Crystal record: Cs2PuBr3Cl3 (P1)

This crystal was modelled from Cs2PuCl6 (P-3m1) by replacing 50% of the Cl by Br in an ordered pattern.

Method
We optimised the atoms and lattice with plane-wave PBEsol in our DFT code. We then ran the hybrid HSE06 (VASP) on the result.

Computing times, on virtual CPUs of a shared AMD EPYC server
Method | k-points | One run
PBEsol (our DFT code) | 4×4×4 | 2.9 min on 2 CPUs
TM (VASP) | 4×4×4 | not given
r2SCAN (VASP) | 4×4×4 | not given
HSE06 (VASP) | 2×2×2 | not given
HSE06+SOC (VASP) | 2×2×2 | not given
One run is the wall time to compute the 9-atom cell from scratch, at fixed geometry with those k-points, plus any analysis of its bands, orbitals and charges, which differs between methods.

The formation energy's elemental references include the Br2 molecule. In compounds of U, Np and Pu the orbital moment opposes the spin and is usually the larger, so a spin moment doesn't compare with a measured moment. Spin-orbit coupling is strong in a 5f shell, and a method leaves it out unless its name or settings say otherwise. Spin-orbit coupling splits 5f bands by about 1 eV, so the gaps, masses and densities of states of a method without it are rough. Energies that count from Pu use its fcc form with parallel spins, and not the stable α phase. PBEsol: Without a Hubbard U, the 5f levels lie too near the Fermi level, and PBEsol's volumes for magnetic 5f compounds are typically 4 to 5% below the measured ones. HSE06: A partly filled 5f shell can settle in one of several states, which need not be the lowest, nor the same in every cell. Bulk Cs2PuBr3Cl3 was computed with parallel spins. At its relaxed geometry under PBEsol, the lower of two antiparallel starts ends within 15 meV per magnetic atom, so the true order is left open.

Structure
The crystal is triclinic (P1). Its primitive cell in fractional coordinates:
a, b, c = 7.512, 7.591, 6.205 Å; α, β, γ = 89.75°, 89.35°, 120.11°
Cl 0.3274 0.1635 0.7632
Cl 0.6714 0.8397 0.2331
Cl 0.832 0.1634 0.7675
Br 0.1712 0.8318 0.2425
Br 0.8248 0.6547 0.7569
Br 0.173 0.3442 0.2415
Cs 0.6635 0.3273 0.2558
Cs 0.3394 0.673 0.7443
Pu 0.9973 0.0024 0.9951

Stability
At 0 K, PBEsol finds no imaginary vibration at the zone centre. Its PBEsol energy of mixing from Cs2PuCl6 and Cs2PuBr6 in the P-3m1 structure is +3 meV/atom.

Properties
Band gap (eV): PBEsol gives 0.27, HSE06 gives 2.54
Formation energy (eV/atom): PBEsol gives −1.892
Spin moment per atom (μB): PBEsol gives 0.44, HSE06 gives 0.44
Volume per atom (Å³): PBEsol gives 34.01

The PBEsol gap is so narrow that the bands may be crossed or inverted. The machine-learned potential PET-OMat-S disagrees on the volume per atom, giving 38.29 Å³. r2SCAN in our DFT code has no result, as its electronic state failed the program's own checks.